Relaxed structures: Cs4Pd2Te3Se

The Se and Te atoms of Cs4Pd2Te3Se were arranged in different patterns on the sites that they share. All patterns used one cell of 20 atoms with 8 of these sites, and the atoms and the lattice relaxed.

Cs4Pd2Te3Se (Pm), relaxed in r2SCAN+rVV10:
{"group": "Pm", "cell": {"a": 6.868, "b": 4.011, "c": 13.009, "beta": 90.49}, "sites": [["Cs", "1a", 0.1155, 0, 0.3352], ["Cs", "1a", 0.3825, 0, 0.8535], ["Cs", "1a", 0.5968, 0, 0.1439], ["Cs", "1a", 0.8802, 0, 0.6494], ["Pd", "1a", 0.0145, 0, 0.0121], ["Pd", "1a", 0.4943, 0, 0.4974], ["Se", "1b", 0.1642, 0.5, 0.1043], ["Te", "1b", 0.3447, 0.5, 0.6036], ["Te", "1b", 0.6497, 0.5, 0.3931], ["Te", "1b", 0.8575, 0.5, 0.9076]]}

Cs4Pd2Te3Se (Cmc21), Cm order with 50% unlike pairs, relaxed in PBEsol:
{"group": "Cmc2_1", "cell": {"a": 8.021, "b": 13.576, "c": 12.944}, "sites": [["Cs", "8b", 0.2419, 0.0692, 0.1561], ["Cs", "8b", 0.2447, 0.1776, 0.854], ["Pd", "8b", 0.2439, 0.1193, 0.4948], ["Se", "4a", 0, 0.049, 0.3978], ["Te", "4a", 0, 0.1985, 0.6022], ["Te", "4a", 0, 0.3082, 0.098], ["Te", "4a", 0, 0.4532, 0.8922]]}

Cs4Pd2Te3Se (Cmc21), Cm order with 50% unlike pairs, relaxed in r2SCAN:
{"group": "Cmc2_1", "cell": {"a": 8.072, "b": 13.897, "c": 13.222}, "sites": [["Cs", "8b", 0.2426, 0.0669, 0.1554], ["Cs", "8b", 0.2454, 0.1797, 0.8539], ["Pd", "8b", 0.244, 0.1198, 0.4952], ["Se", "4a", 0, 0.0481, 0.3992], ["Te", "4a", 0, 0.1995, 0.601], ["Te", "4a", 0, 0.3066, 0.0965], ["Te", "4a", 0, 0.4541, 0.8943]]}

Cs4Pd2Te3Se (Cmc21), Cm order with 50% unlike pairs, relaxed in r2SCAN+rVV10:
{"group": "Cmc2_1", "cell": {"a": 8.031, "b": 13.702, "c": 13.027}, "sites": [["Cs", "8b", 0.2416, 0.0672, 0.155], ["Cs", "8b", 0.2451, 0.1795, 0.854], ["Pd", "8b", 0.2439, 0.1199, 0.4952], ["Se", "4a", 0, 0.0476, 0.3976], ["Te", "4a", 0, 0.201, 0.6024], ["Te", "4a", 0, 0.3063, 0.0985], ["Te", "4a", 0, 0.4545, 0.8931]]}

Cs4Pd2Te3Se (C2/m), Cm order with 0% unlike pairs, relaxed in PBEsol:
{"group": "C2/m", "cell": {"a": 13.561, "b": 8.02, "c": 12.95, "beta": 90.46}, "sites": [["Cs", "8j", 0.0565, 0.2443, 0.8423], ["Cs", "8j", 0.1981, 0.2543, 0.3547], ["Pd", "4e", 0.25, 0.25, 0], ["Pd", "4h", 0, 0.2383, 0.5], ["Se", "4i", 0.0754, 0, 0.598], ["Te", "4i", 0.0733, 0.5, 0.5993], ["Te", "4i", 0.1749, 0.5, 0.105], ["Te", "4i", 0.1788, 0, 0.1077]]}

Cs4Pd2Te3Se (C2/m), Cm order with 0% unlike pairs, relaxed in r2SCAN:
{"group": "C2/m", "cell": {"a": 13.891, "b": 8.072, "c": 13.216, "beta": 90.43}, "sites": [["Cs", "8j", 0.0589, 0.2448, 0.3428], ["Cs", "8j", 0.1956, 0.2531, 0.8549], ["Pd", "4f", 0.25, 0.25, 0.5], ["Pd", "4g", 0, 0.2384, 0], ["Se", "4i", 0.0766, 0, 0.0966], ["Te", "4i", 0.0742, 0.5, 0.0978], ["Te", "4i", 0.1739, 0.5, 0.6034], ["Te", "4i", 0.1767, 0, 0.6054]]}

Cs4Pd2Te3Se (C2/m), Cm order with 0% unlike pairs, relaxed in r2SCAN+rVV10:
{"group": "C2/m", "cell": {"a": 13.693, "b": 8.03, "c": 13.03, "beta": 90.48}, "sites": [["Cs", "8j", 0.0587, 0.2441, 0.343], ["Cs", "8j", 0.196, 0.2536, 0.855], ["Pd", "4f", 0.25, 0.25, 0.5], ["Pd", "4g", 0, 0.2382, 0], ["Se", "4i", 0.0772, 0, 0.0986], ["Te", "4i", 0.0743, 0.5, 0.0994], ["Te", "4i", 0.1724, 0.5, 0.6042], ["Te", "4i", 0.1761, 0, 0.6069]]}
